Relaxed structures: Ge2Sb2Te5

Films of Ge2Sb2Te5 with (010) faces were cut to different thicknesses. Each has the bulk's composition, and bare surfaces. Indices refer to the conventional cell of the ordered crystal (Cm). On the tetragonal axes of the simpler crystal in which Ge and Sb aren't told apart, (010) is of the type {001}. The in-plane lattice was held at the bulk's, and all atoms relaxed.

The (010) surface of Ge2Sb2Te5 (Cm), 6.0 Å film, relaxed in PBEsol (GPAW):
18
Lattice="9.4694 0.003 0 -0.0431 9.4141 0 0 0 16.0054" pbc="T T F"
Te 0.942 6.735 6.204
Te 8.371 2.744 6.506
Te 4.7 4.695 6.499
Te 2.849 0.936 6.578
Te 6.48 8.62 6.566
Sb 1.776 3.775 6.696
Sb 7.712 5.713 6.666
Ge 3.792 7.35 6.822
Ge 0.081 9.338 6.833
Ge 8.548 2.644 9.183
Ge 4.837 4.632 9.173
Sb 2.999 1.005 9.34
Sb 6.489 8.484 9.309
Te 1.767 3.912 9.44
Te 7.562 5.644 9.427
Te 3.615 7.449 9.5
Te 9.413 9.404 9.507
Te 5.698 2.03 9.801

The (010) surface of Ge2Sb2Te5 (Cm), 9.0 Å film, relaxed in PBEsol (GPAW):
27
Lattice="9.4694 0.003 0 -0.0431 9.4141 0 0 0 19.0108" pbc="T T F"
Te 0.86 6.743 6.229
Te 2.705 0.881 6.524
Sb 7.634 5.74 6.516
Te 6.462 8.53 6.538
Sb 1.746 3.604 6.568
Te 8.425 2.856 6.713
Te 4.663 4.738 6.676
Ge 3.96 7.35 6.738
Ge 0.084 9.27 6.738
Te 9.448 0.024 9.505
Sb 3.039 1.06 9.505
Te 5.727 2.042 9.505
Ge 8.716 2.766 9.505
Te 1.811 3.957 9.505
Ge 4.883 4.677 9.505
Te 7.588 5.678 9.505
Te 3.568 7.484 9.505
Sb 6.518 8.486 9.505
Te 8.425 2.856 12.297
Te 4.663 4.738 12.334
Ge 3.96 7.35 12.273
Ge 0.084 9.27 12.273
Sb 1.746 3.604 12.443
Te 2.705 0.881 12.487
Sb 7.634 5.74 12.495
Te 6.462 8.53 12.473
Te 0.86 6.743 12.782

The (010) surface of Ge2Sb2Te5 (Cm), 12.0 Å film, relaxed in PBEsol (GPAW):
36
Lattice="9.4694 0.003 0 -0.0431 9.4141 0 0 0 22.0162" pbc="T T F"
Te 0.916 6.761 6.151
Te 2.797 0.936 6.474
Te 8.395 2.756 6.517
Te 4.7 4.716 6.524
Te 6.476 8.574 6.473
Sb 1.749 3.702 6.648
Sb 7.697 5.721 6.609
Ge 3.839 7.33 6.801
Ge 0.077 9.336 6.804
Sb 3.001 1.028 9.311
Ge 8.58 2.667 9.264
Ge 4.844 4.633 9.257
Sb 6.495 8.473 9.279
Te 1.765 3.918 9.445
Te 7.54 5.649 9.432
Te 9.467 0.014 9.524
Te 3.634 7.473 9.518
Te 5.701 2.01 9.785
Te 0.945 6.715 12.231
Te 8.39 2.768 12.498
Te 4.711 4.719 12.493
Te 2.827 0.94 12.584
Te 6.478 8.626 12.571
Sb 1.782 3.765 12.737
Sb 7.714 5.737 12.705
Ge 3.823 7.373 12.752
Ge 0.087 9.338 12.759
Ge 8.596 2.624 15.215
Ge 4.833 4.63 15.212
Sb 2.984 1.012 15.407
Sb 6.462 8.41 15.369
Te 9.456 0.011 15.492
Te 1.763 3.865 15.543
Te 7.51 5.644 15.543
Te 3.638 7.462 15.499
Te 5.673 2.056 15.865
